Relaxed structures: HfZr3O8

In HfZr3O8, every O atom was replaced by S or Se. Each began in the structure of HfZr3O8, and the atoms and the lattice relaxed within its symmetry.

HfZr3O8 (P1), relaxed in r2SCAN (VASP):
12
Lattice="5.1395 0.0047 0.0083 0.0048 5.2121 -0.0024 -0.8755 -0.0032 5.2428" pbc="T T T"
O 2.804 1.342 0.122
O 4.667 4.352 0.833
Hf 1.241 0.22 1.093
Zr 3.473 2.831 1.523
O 0.062 1.722 1.801
O 1.883 3.963 2.499
O 2.373 1.262 2.728
O 4.199 3.461 3.452
Zr 0.802 2.387 3.719
Zr 3.032 5.001 4.148
O -0.374 0.858 4.438
O 1.452 3.884 5.137

HfZr3S8 (P1), relaxed in r2SCAN (VASP):
12
Lattice="6.1404 0.004 -0.0044 0.0039 6.3933 -0.0033 -1.06 -0.004 6.2776" pbc="T T T"
S 3.492 1.702 0.058
S 5.484 5.51 1.122
Hf 1.547 0.378 1.259
Zr 4.069 3.585 1.862
S 0.158 2.29 2.01
S 2.1 4.916 3.075
S 2.971 1.479 3.171
S 4.928 4.08 4.263
Zr 1.029 2.817 4.403
Zr 3.53 6.019 4.998
S -0.378 0.886 5.167
S 1.575 4.698 6.23

HfZr3S8 (P1), relaxed in PBEsol (VASP):
12
Lattice="6.0243 0.0028 0.017 0.0026 6.337 -0.0024 -1.0182 -0.003 6.2017" pbc="T T T"
S 3.473 1.704 0.056
Hf 1.543 0.384 1.245
S 5.364 5.491 1.161
Zr 3.977 3.561 1.862
S 0.177 2.306 1.955
S 2.972 1.448 3.133
S 2.024 4.889 3.062
S 4.835 4.014 4.264
Zr 1.046 2.784 4.351
Zr 3.459 5.955 4.96
S -0.338 0.849 5.072
S 1.519 4.636 6.178

HfZr3Se8 (P1), relaxed in r2SCAN (VASP):
12
Lattice="6.434 0.0047 0.0198 0.0046 6.7062 -0.0044 -1.0852 -0.0054 6.5801" pbc="T T T"
Se 3.675 1.799 0.059
Se 5.734 5.804 1.217
Hf 1.63 0.404 1.317
Zr 4.268 3.768 1.979
Se 0.191 2.429 2.088
Se 2.195 5.168 3.25
Se 3.144 1.537 3.322
Se 5.167 4.256 4.509
Zr 1.102 2.947 4.612
Zr 3.715 6.305 5.264
Se -0.36 0.904 5.398
Se 1.66 4.913 6.557
